Relaxed structures: BaSrGeSe4

In BaSrGeSe4, one Ge atom in 4 was replaced by In, Pb or Bi. All runs used one cell of 28 atoms, in which the atoms and the lattice relaxed.

BaSrGeSe4 (P21/m), relaxed in r2SCAN:
{"group": "P2_1/m", "cell": {"a": 7.099, "b": 7.094, "c": 8.853, "beta": 107.99}, "sites": [["Ba", "2e", 0.2356, 0.75, 0.4327], ["Ge", "2e", 0.2808, 0.25, 0.1924], ["Se", "2e", 0.0916, 0.25, 0.37], ["Se", "2e", 0.0956, 0.25, 0.9233], ["Se", "4f", 0.5, 0.0067, 0.7528], ["Sr", "2e", 0.2683, 0.75, 0.9439]]}

BaSrGeSe4 (P21/m), relaxed in PBEsol:
{"group": "P2_1/m", "cell": {"a": 6.991, "b": 6.962, "c": 8.733, "beta": 108.08}, "sites": [["Ba", "2e", 0.238, 0.75, 0.4335], ["Ge", "2e", 0.2831, 0.25, 0.1931], ["Se", "2e", 0.0939, 0.25, 0.3753], ["Se", "2e", 0.0949, 0.25, 0.9191], ["Se", "4f", 0.4936, 0.0117, 0.7517], ["Sr", "2e", 0.2659, 0.75, 0.9424]]}

In substituting for Ge in BaSrGeSe4 (P21/m), 1 in 4, relaxed in r2SCAN:
28
Lattice="4.4988 0 8.5268 -7.245 6.8858 -0.0126 -7.245 -6.8858 -0.0126" pbc="T T T"
Sr -9.322 1.633 0.5
Sr -2.077 1.81 0.513
Se -8.118 5.164 0.629
Se -8.112 -1.721 0.85
Ge -5.762 -5.151 1.61
Ge -5.762 1.708 1.61
Se -11.568 -0.063 2.044
Se -4.302 -3.381 2.087
Se -4.302 -0.062 2.087
Se -4.323 3.506 2.057
Se -0.342 1.679 3.127
Se -7.587 1.764 3.114
Ba -6.709 -1.721 3.7
Ba -6.69 5.164 3.667
Ba -3.243 -5.108 4.798
Ba -3.243 1.666 4.798
Se -2.219 -1.721 5.267
Se -9.659 -1.721 5.354
Se -5.84 -3.6 6.363
Se 1.583 0.079 6.442
Se -5.84 0.157 6.363
Se -5.662 3.364 6.43
In -4.159 -1.721 6.914
Ge -4.195 5.164 6.905
Se -1.892 -5.091 7.876
Se -1.892 1.648 7.876
Sr -7.926 -1.721 7.992
Sr -0.712 -1.721 8.052

In substituting for Ge in BaSrGeSe4 (P21/m), 1 in 4, relaxed in PBEsol:
28
Lattice="4.4251 0 8.4077 -7.1386 6.7387 -0.0059 -7.1386 -6.7387 -0.0059" pbc="T T T"
Sr -9.17 1.604 0.514
Sr -2.032 1.765 0.52
Se -8.013 5.054 0.669
Se -7.995 -1.685 0.875
Ge -5.671 -5.041 1.595
Ge -5.671 1.671 1.595
Se -11.357 -0.093 2.038
Se -4.219 3.462 2.044
Se -4.2 -3.276 2.07
Se -4.2 -0.093 2.07
Se -0.341 1.643 3.127
Se -7.48 1.726 3.121
Ba -6.573 5.054 3.634
Ba -6.592 -1.685 3.665
Ba -3.214 -5.002 4.731
Ba -3.214 1.633 4.731
Se -9.526 -1.685 5.247
Se -2.197 -1.685 5.154
Se -5.801 -3.55 6.274
Se 1.514 0.122 6.344
Se -5.801 0.181 6.274
Se -5.624 3.247 6.338
In -4.112 -1.685 6.823
Ge -4.154 5.054 6.813
Se -1.866 -4.987 7.733
Se -1.866 1.618 7.733
Sr -7.834 -1.685 7.882
Sr -0.719 -1.685 7.928

Pb substituting for Ge in BaSrGeSe4 (P21/m), 1 in 4, relaxed in r2SCAN:
28
Lattice="4.464 0 8.4455 -7.1832 7.15 -0.0155 -7.1832 -7.15 -0.0155" pbc="T T T"
Sr -2.083 1.728 0.486
Sr -9.267 1.847 0.471
Se -8.053 5.362 0.623
Se -8.008 -1.787 0.89
Ge -5.712 -5.342 1.592
Ge -5.712 1.767 1.592
Se -11.455 -0.018 1.965
Se -4.272 3.593 1.981
Se -4.286 -3.539 2.105
Se -4.286 -0.036 2.105
Se -0.343 1.701 3.112
Se -7.526 1.874 3.097
Ba -6.562 5.362 3.62
Ba -6.627 -1.787 3.712
Ba -3.243 -5.396 4.755
Ba -3.243 1.821 4.755
Se -2.183 -1.787 5.198
Se -9.57 -1.787 5.265
Se -5.794 -3.76 6.322
Se -5.794 0.185 6.322
Se 1.588 0.031 6.37
Se -5.595 3.544 6.355
Pb -4.186 -1.787 6.85
Ge -4.192 5.362 6.808
Se -1.875 -5.213 7.779
Se -1.875 1.638 7.779
Sr -7.861 -1.787 7.906
Sr -0.621 -1.787 7.989

Pb substituting for Ge in BaSrGeSe4 (P21/m), 1 in 4, relaxed in PBEsol:
28
Lattice="4.3906 0 8.3198 -7.0746 7.0105 -0.0102 -7.0746 -7.0105 -0.0102" pbc="T T T"
Sr -2.035 1.7 0.494
Sr -9.11 1.805 0.484
Se -7.935 5.258 0.659
Se -7.897 -1.753 0.916
Ge -5.61 -5.236 1.577
Ge -5.61 1.73 1.577
Se -11.239 -0.052 1.947
Se -4.164 3.558 1.958
Se -4.18 -3.434 2.091
Se -4.18 -0.071 2.091
Se -0.334 1.661 3.113
Se -7.409 1.844 3.103
Ba -6.443 5.258 3.583
Ba -6.514 -1.753 3.673
Ba -3.214 -5.29 4.682
Ba -3.214 1.785 4.682
Se -9.44 -1.753 5.144
Se -2.16 -1.753 5.077
Se -5.759 -3.723 6.223
Se -5.759 0.218 6.223
Se 1.519 0.066 6.273
Se -5.556 3.439 6.263
Pb -4.146 -1.753 6.747
Ge -4.147 5.258 6.712
Se -1.844 -5.088 7.63
Se -1.844 1.583 7.63
Sr -7.763 -1.753 7.778
Sr -0.633 -1.753 7.861

Bi substituting for Ge in BaSrGeSe4 (P21/m), 1 in 4, spin-polarized, relaxed in r2SCAN:
28
Lattice="4.4607 0 8.4746 -7.2016 7.1376 -0.0031 -7.2016 -7.1376 -0.0031" pbc="T T T"
Sr -2.094 1.727 0.502
Sr -9.296 1.842 0.498
Se -8.041 5.353 0.624
Se -8.188 -1.784 1.086
Ge -5.743 -5.3 1.598
Ge -5.743 1.731 1.598
Se -11.505 0.004 1.944
Se -4.304 3.565 1.947
Se -4.295 -3.521 2.125
Se -4.295 -0.048 2.125
Se -0.339 1.69 3.121
Se -7.54 1.879 3.118
Ba -6.539 5.353 3.639
Ba -6.61 -1.784 3.769
Ba -3.256 -5.391 4.765
Ba -3.256 1.822 4.765
Se -2.156 -1.784 5.105
Se -9.606 -1.784 5.301
Se -5.83 -3.749 6.371
Se 1.596 0.035 6.402
Se -5.83 0.181 6.371
Se -5.606 3.534 6.399
Ge -4.201 5.353 6.845
Bi -4.142 -1.784 6.943
Se -1.928 -5.055 7.818
Se -1.928 1.486 7.818
Sr -7.881 -1.784 7.942
Sr -0.639 -1.784 8.02

Bi substituting for Ge in BaSrGeSe4 (P21/m), 1 in 4, spin-polarized, relaxed in PBEsol:
28
Lattice="4.3681 0 8.34 -7.089 6.9994 0.0164 -7.089 -6.9994 0.0164" pbc="T T T"
Sr -2.053 1.715 0.515
Sr -9.142 1.784 0.531
Se -7.9 5.25 0.665
Se -8.205 -1.75 1.189
Ge -5.651 -5.185 1.593
Ge -5.651 1.685 1.593
Se -11.299 -0.025 1.939
Se -4.21 3.525 1.923
Se -4.182 -3.418 2.115
Se -4.182 -0.082 2.115
Se -0.335 1.661 3.128
Se -7.424 1.839 3.144
Ba -6.43 5.25 3.609
Ba -6.475 -1.75 3.741
Ba -3.233 -5.288 4.694
Ba -3.233 1.788 4.694
Se -2.161 -1.75 4.975
Se -9.474 -1.75 5.19
Se -5.775 -3.704 6.284
Se 1.518 0.07 6.295
Se -5.775 0.204 6.284
Se -5.571 3.429 6.311
Ge -4.157 5.25 6.747
Bi -4.08 -1.75 6.885
Se -1.93 -4.866 7.677
Se -1.93 1.366 7.677
Sr -7.769 -1.75 7.821
Sr -0.631 -1.75 7.884
